Monoclinic CsVSe2O6 from first principles

The starting structure is that of RbScSe2O6 (P63mc), with Sc replaced by V, and Rb replaced by Cs.

Method
VASP relaxed the atoms and the lattice in PBE+U, with PBE PAW potentials (O, V_pv, Se, Cs_sv), a 520 eV cutoff, Gaussian smearing of 0.05 eV, U = 3.25 eV on V d and 5×5×2 k-points along the computed cell's own vectors. r2SCAN was run once at that geometry, with no U, from the same starting spins. The spins are collinear and spin–orbit coupling is left out, so no moment has an orbital part. An atom's moment is the part within a sphere round it, so the atoms' moments needn't add up to the cell's. In a test, such moments on V to Ni lay typically 0.2 to 0.4 μB from measured ordered moments. In a test, a search of spin orders like the one below ended with antiparallel spins for three in four known antiferromagnets, and with parallel ones for seven in eight ferromagnets.

Computing times, on virtual CPUs of a shared Intel Xeon server
Method | k-points | Work | Runs | Total CPU time
PBE+U (VASP) | 5×5×2 | 1 cell of 20 atoms, relaxed | 34 | 20 h
r2SCAN (VASP) | 5×5×2 | 1 cell of 20 atoms, fixed geometry | 1 | 97 min
A total includes any relaxation, mostly from another method's geometry, and further runs for band edges, spin states, other properties or references, whose cells and meshes can differ.

The PBE+U formation energy is against the pure elements, each relaxed by the same method but with no U on V. It includes the fitted corrections of Wang et al. (2021) that the Materials Project uses: −0.687 eV for each O and −1.700 eV for each V. In a test on known compounds, such values lay typically 0.05 eV per atom from measured enthalpies, and over 0.18 in one case of ten. It doesn't show whether the crystal is stable against other compounds.

Structure
The crystal is monoclinic (Cc). Its 20-atom cell in JSON:
{"lattice_angstrom": [[5.5346, 0.0, -0.0646], [-2.7673, 4.79, 0.0323], [-0.1605, 0.0, 14.2705]], "species": ["O", "O", "O", "O", "O", "O", "O", "O", "O", "O", "O", "O", "V", "V", "Se", "Se", "Se", "Se", "Cs", "Cs"], "fractional": [[0.5405, 0.0264, 0.2918], [0.5313, 0.4495, 0.8446], [0.0802, 0.5472, 0.3446], [0.5125, 0.9703, 0.7918], [0.5399, 0.5299, 0.292], [0.0083, 0.4668, 0.792], [0.8091, 0.6722, 0.4776], [0.1473, 0.8424, 0.9713], [0.3032, 0.1543, 0.4713], [0.1353, 0.3245, 0.9776], [0.8092, 0.1422, 0.4775], [0.6653, 0.8545, 0.9775], [0.6652, 0.3377, 0.3909], [0.3258, 0.659, 0.8909], [0.3356, 0.6767, 0.2631], [0.6572, 0.32, 0.7631], [0.9762, 0.9925, 0.418], [0.982, 0.0042, 0.918], [0.3114, 0.6557, 0.5845], [0.654, 0.341, 0.0845]]}

Spin moments in μB, in the same order of atoms:
PBE+U: −0.01 0.00 0.00 −0.01 −0.01 −0.01 −0.02 0.00 0.00 −0.02 −0.02 −0.02 1.89 1.89 0.01 0.01 0.02 0.02 0.00 0.00
r2SCAN: −0.01 0.00 0.00 −0.01 −0.01 −0.01 −0.02 0.01 0.01 −0.02 −0.02 −0.02 1.85 1.85 0.02 0.02 0.02 0.02 0.00 0.00

Results
Property | Method and value
Net spin moment of the 20-atom cell | PBE+U gives 4.00 μB, r2SCAN gives 4.00 μB
Formation energy | PBE+U gives −1.795 eV/atom
Volume | PBE+U gives 18.91 Å³ per atom

In PBE+U the state given has parallel spins, and a gap at the computed k-points. Its spins started with sizes of 3 μB on V. The crystal was first relaxed from a start with parallel spins, and one other pattern of signs was then tried at that geometry. The first state was taken further. The other had antiparallel spins that cancel, and lay within 1 meV per atom of V of it, above or below. So small a difference leaves the true order open. While the symmetry was kept, the lowest of these states had partly filled d levels and no gap. So it was relaxed again with no symmetry, which lets the d orbitals fill otherwise. That lowered it by 52 meV per atom, and gave the structure and values here. The orders weren't compared again. Any distortions of under 0.02 Å were then averaged out. The crystal started in the space group P63mc and ended in Cc. That change may belong to this one state at 0 K, and need not be seen in a sample.